Relaxed structures: SiGe

In SiGe, a fraction x of the Ge atoms was replaced by C. Every composition used one cell of 12 atoms with 6 of these sites, and the atoms and the lattice relaxed.

Si6Ge5C (C2), relaxed in PBEsol (Quantum ESPRESSO):
{"group": "C2", "cell": {"a": 5.339, "b": 15.913, "c": 5.345, "beta": 90.17}, "sites": [["C", "2b", 0, 0.5006, 0.5], ["Ge", "2a", 0, 0.0017, 0], ["Ge", "2a", 0, 0.3458, 0], ["Ge", "2b", 0, 0.8364, 0.5], ["Ge", "4c", 0.2475, 0.2473, 0.2282], ["Si", "2a", 0, 0.6546, 0], ["Si", "2b", 0, 0.1617, 0.5], ["Si", "4c", 0.2156, 0.573, 0.2885], ["Si", "4c", 0.2179, 0.4293, 0.7115]]}

Si3GeC2 (C2), relaxed in PBEsol (Quantum ESPRESSO):
{"group": "C2", "cell": {"a": 4.649, "b": 14.922, "c": 3.159, "beta": 132.78}, "sites": [["C", "2a", 0, 0.9997, 0], ["C", "2b", 0, 0.2549, 0.5], ["Ge", "2a", 0, 0.6819, 0], ["Si", "2a", 0, 0.326, 0], ["Si", "2b", 0, 0.5597, 0.5], ["Si", "2b", 0, 0.9278, 0.5]]}

Si6GeC5 (C2), relaxed in PBEsol (Quantum ESPRESSO):
{"group": "C2", "cell": {"a": 4.524, "b": 13.99, "c": 4.529, "beta": 91.54}, "sites": [["C", "2a", 0, 0.9907, 0], ["C", "2b", 0, 0.498, 0.5], ["C", "2b", 0, 0.826, 0.5], ["C", "4c", 0.2042, 0.7578, 0.704], ["Ge", "2a", 0, 0.3237, 0], ["Si", "2a", 0, 0.6885, 0], ["Si", "2b", 0, 0.1858, 0.5], ["Si", "4c", 0.2222, 0.9196, 0.2832], ["Si", "4c", 0.2461, 0.0662, 0.7649]]}

SiC (C2), relaxed in PBEsol (Quantum ESPRESSO):
{"group": "C2", "cell": {"a": 4.254, "b": 14.053, "c": 2.882, "beta": 132.63}, "sites": [["C", "2a", 0, 0.3307, 0], ["C", "2a", 0, 0.9895, 0], ["C", "2b", 0, 0.2686, 0.5], ["Si", "2a", 0, 0.6914, 0], ["Si", "2b", 0, 0.5616, 0.5], ["Si", "2b", 0, 0.9082, 0.5]]}
